Relaxed structures: IrPdGe2

In IrPdGe2, every Ir atom was replaced by Ru or Pt. Each began in the structure of IrPdGe2, and the atoms and the lattice relaxed within its symmetry.

IrPdGe2 (Pmc21), relaxed in optB88-vdW (VASP):
{"group": "Pmc2_1", "cell": {"a": 3.705, "b": 6.332, "c": 5.635}, "sites": [["Ge", "2a", 0, 0.1576, 0.1936], ["Ge", "2b", 0.5, 0.3283, 0.8087], ["Ir", "2b", 0.5, 0.0457, 0.4989], ["Pd", "2a", 0, 0.4444, 0.4988]]}

IrPdGe2 (Pmc21), relaxed in rSCAN (VASP):
{"group": "Pmc2_1", "cell": {"a": 3.635, "b": 6.262, "c": 5.58}, "sites": [["Ge", "2a", 0, 0.1595, 0.1911], ["Ge", "2b", 0.5, 0.3253, 0.8115], ["Ir", "2b", 0.5, 0.0469, 0.4985], ["Pd", "2a", 0, 0.4444, 0.4988]]}

RuPdGe2 (Pmc21), relaxed in PBEsol (Quantum ESPRESSO):
{"group": "Pmc2_1", "cell": {"a": 3.198, "b": 6.493, "c": 5.797}, "sites": [["Ge", "2a", 0, 0.1793, 0.1926], ["Ge", "2b", 0.5, 0.3012, 0.8121], ["Pd", "2a", 0, 0.4484, 0.5006], ["Ru", "2b", 0.5, 0.0535, 0.4947]]}

RuPdGe2 (Pmc21), relaxed in optB88-vdW (VASP):
{"group": "Pmc2_1", "cell": {"a": 3.286, "b": 6.592, "c": 5.887}, "sites": [["Ge", "2a", 0, 0.1767, 0.1963], ["Ge", "2b", 0.5, 0.3031, 0.8086], ["Pd", "2a", 0, 0.449, 0.4991], ["Ru", "2b", 0.5, 0.0509, 0.4959]]}

PtPdGe2 (Pmc21), relaxed in r2SCAN (VASP):
{"group": "Pmc2_1", "cell": {"a": 3.65, "b": 6.203, "c": 5.762}, "sites": [["Ge", "2a", 0, 0.1659, 0.1873], ["Ge", "2b", 0.5, 0.3323, 0.8129], ["Pd", "2a", 0, 0.4459, 0.5005], ["Pt", "2b", 0.5, 0.0601, 0.4992]]}

PtPdGe2 (Pmc21), relaxed in optB88-vdW (VASP):
{"group": "Pmc2_1", "cell": {"a": 3.708, "b": 6.258, "c": 5.862}, "sites": [["Ge", "2a", 0, 0.1645, 0.1893], ["Ge", "2b", 0.5, 0.3354, 0.8104], ["Pd", "2a", 0, 0.4459, 0.5013], ["Pt", "2b", 0.5, 0.0607, 0.499]]}

PtPdGe2 (Pmc21), relaxed in rSCAN (VASP):
{"group": "Pmc2_1", "cell": {"a": 3.648, "b": 6.203, "c": 5.766}, "sites": [["Ge", "2a", 0, 0.1661, 0.1873], ["Ge", "2b", 0.5, 0.3327, 0.8126], ["Pd", "2a", 0, 0.4457, 0.5004], ["Pt", "2b", 0.5, 0.0603, 0.4996]]}
